Relaxed structures: AuBiO2

In AuBiO2, every Bi atom was replaced by As, Y, In or Sb. Each began in the structure of AuBiO2, and the atoms and the lattice relaxed within its symmetry.

AuBiO2 (C2/m), relaxed in PBEsol (VASP):
{"group": "C2/m", "cell": {"a": 12.049, "b": 3.6, "c": 6.627, "beta": 99.69}, "sites": [["Au", "2a", 0, 0, 0], ["Au", "2d", 0, 0.5, 0.5], ["Bi", "4i", 0.2331, 0, 0.7401], ["O", "4i", 0.1653, 0.5, 0.5078], ["O", "4i", 0.166, 0, 0.1113]]}

AuYO2 (R-3m), relaxed in PBEsol (VASP):
{"group": "R-3m", "cell": {"a": 3.533, "c": 17.948}, "sites": [["Au", "3a", 0, 0, 0], ["O", "6c", 0, 0, 0.1118], ["Y", "3b", 0, 0, 0.5]]}

AuYO2 (C2/m), held on the lattice of AuBiO2, relaxed in PBEsol (VASP):
{"group": "C2/m", "cell": {"a": 6.627, "b": 3.6, "c": 6.368, "beta": 111.17}, "sites": [["Au", "2a", 0, 0, 0], ["O", "4i", 0.1127, 0, 0.341], ["Y", "2d", 0, 0.5, 0.5]]}
